Al4ZrTiO10 (Amm2)

Al4ZrTiO10 was built from Al2TiO5 (Cmcm) by replacing 50% of the Ti by Zr in an ordered pattern.

Our DFT code relaxed the cell in r2SCAN, with our DFT code's soft PAW datasets, plane waves to 500 eV, Gaussian smearing of 0.02 eV. That geometry also served for the hybrid PBE0 (our DFT code).

Computing times, on virtual CPUs of a shared Intel Xeon (Granite Rapids) server
Method | k-points | One run
r2SCAN (our DFT code) | 7×7×3 | 2.1 min on 1 CPU
r2SCAN (VASP) | 7×7×3 | not given
r2SCAN (our DFT code, second run) | 7×7×3 | 96 s on 1 CPU
PBE0 (our DFT code) | 4×4×2 | 6.5 min on 1 CPU
One run is the wall time to compute the 16-atom cell from scratch, at fixed geometry with those k-points, plus any analysis of its bands, orbitals and charges, which differs between methods.

The crystal is orthorhombic (Amm2). Its primitive cell in POSCAR format:
Al4ZrTiO10
1.0
1.8033 -4.7233 0
1.8033 4.7233 0
0 0 9.9955
O Al Zr Ti
10 4 1 1
Direct
0.1901 0.8099 0.0558
0.8125 0.1875 0.9284
0.8125 0.1875 0.5716
0.1901 0.8099 0.4442
0.4604 0.5396 0.1058
0.5449 0.4551 0.8773
0.7197 0.2803 0.25
0.264 0.736 0.75
0.4604 0.5396 0.3942
0.5449 0.4551 0.6227
0.3613 0.6387 0.9403
0.6389 0.3611 0.0421
0.3613 0.6387 0.5597
0.6389 0.3611 0.4579
0.3148 0.6852 0.25
0.6853 0.3147 0.75

Band gap (eV): r2SCAN gives 3.63, PBE0 gives 5.68
Formation energy (eV/atom): r2SCAN gives −3.328
Volume per atom (Å³): r2SCAN gives 10.64

In r2SCAN the gap is indirect; the valence edge is mainly O p; the conduction edge is mainly Ti d. mBJ in the program VASP has no result, as it failed a test of convergence.

At 0 K, PBEsol in our DFT code finds no imaginary vibration at the zone centre, though the machine-learned potential SevenNet-0 finds it unstable, with imaginary vibration at the zone centre (down to 49i cm⁻¹).